Crystal record: SnSi5Ge6 (Cm)

The starting structure is that of SiGe (F-43m), with 1/6 of the Si replaced by Sn in one ordered arrangement.

Structure relaxed by PBEsol in the program GPAW. Also run on that structure: GLLB-SC (GPAW). Relaxed separately: the machine-learned potential MACE-MPA-0.

Computing times, on virtual CPUs of a shared server
Method | k-points | One run
PBEsol (GPAW) | 7×7×7 | 8.4 min on 8 CPUs
GLLB-SC (GPAW) | 7×7×7 | 11 min on 2 CPUs
MACE-MPA-0 | n/a | under 1 s on 1 CPU
One run is the wall time to compute the 12-atom cell from scratch, at fixed geometry with those k-points, plus any analysis of its bands, orbitals and charges, which differs between methods.

The crystal is monoclinic (Cm). Its primitive cell in POSCAR format:
SnSi5Ge6
1.0
-3.9902 0 0
1.9951 -6.6141 0.0001
1.9951 -1.797 10.219
Si Ge Sn
5 6 1
Direct
0.0009 0.0072 0.9945
0.6665 0.9944 0.3385
0.0016 0.4961 0.5071
0.3323 0.9983 0.6664
0.6644 0.5021 0.8267
0.5125 0.9029 0.122
0.1639 0.8673 0.4604
0.4985 0.3713 0.6256
0.8318 0.8737 0.7898
0.1587 0.3746 0.9428
0.8349 0.3602 0.3097
0.3341 0.5019 0.1663

Si has 4 Ge at 2.38 to 2.44 Å; Sn has 4 Ge at 2.57 to 2.61 Å.

Property | Method and value
Band gap (eV) | PBEsol gives 0.26, GLLB-SC gives 0.64
Formation energy (eV/atom) | PBEsol gives 0.045, MACE-MPA-0 gives 0.052
Volume per atom (Å³) | PBEsol gives 22.47, MACE-MPA-0 gives 22.76
Bulk modulus (GPa) | MACE-MPA-0 gives 69

At 0 K, MACE-MPA-0 finds no imaginary vibration in a supercell of 48 atoms. In PBEsol it is unstable against its elements.